Computed properties of Ba2HfNbO6 (R-3m)

This crystal was derived from BaTiO3 (R3m) by replacing Ti by Nb, then making a 2 + 2 superlattice of Nb and Hf (111) planes.

Structure relaxed by r2SCAN in the program VASP. Relaxed separately: the machine-learned potential MACE-MPA-0.

Computing times, on virtual CPUs of a shared Intel Xeon server
Method | k-points | One run
r2SCAN (VASP) | 7×7×7 | not given
MACE-MPA-0 | n/a | under 1 s on 1 CPU
PBEsol+DMFT (w2dynamics) | 8×8×8 | 16 min on 16 CPUs
One run is the wall time to compute the 20-atom cell from scratch, at fixed geometry with those k-points, plus any analysis of its bands, orbitals and charges, which differs between methods. DMFT's k-points and times are for primitive cells, which can have fewer atoms, and one run covers its bands and all the iterations of its loop.

The density of states is a broadened average over interpolated bands, and can be 20% or more from the value at the Fermi level itself.

{"space_group": "R-3m (No. 166, hexagonal axes)", "abc_angstrom": [5.844, 5.844, 28.609], "angles": [90, 90, 120], "sites": [["O", "9e", 0, 0.5, 0], ["O", "9d", 0, 0.5, 0.5], ["O", "18h", 0.1652, 0.3304, 0.0844], ["Hf", "6c", 0, 0, 0.3756], ["Nb", "6c", 0, 0, 0.1263], ["Ba", "3a", 0, 0, 0], ["Ba", "3b", 0, 0, 0.5], ["Ba", "6c", 0, 0, 0.2499]]}

At 0 K, MACE-MPA-0 finds no imaginary vibration in a supercell of 80 atoms.

Property | r2SCAN | MACE-MPA-0
Formation energy (eV/atom) | −3.444 | −3.206
Volume per atom (Å³) | 14.10 | 14.64
Bulk modulus (GPa) | n/a | 157
Density of states within 0.4 eV of E_F (states/eV per atom) | 0.19 | n/a

It has no band gap in r2SCAN, and the states at the Fermi level are mainly Nb d. The hybrid HSE06 in the program VASP has no result, as it failed a test of convergence. Dynamical mean-field theory (PBEsol+DMFT in w2dynamics; U = 3.1 eV and J = 0.48 eV on Nb d; a static U of 8 eV on O p) describes the paramagnet at 600 K. Such results depend on U and J, and some true Mott insulators stay metals. The paramagnet is a Fermi liquid. It has a mass enhancement of 1.3 and no large unscreened d moment.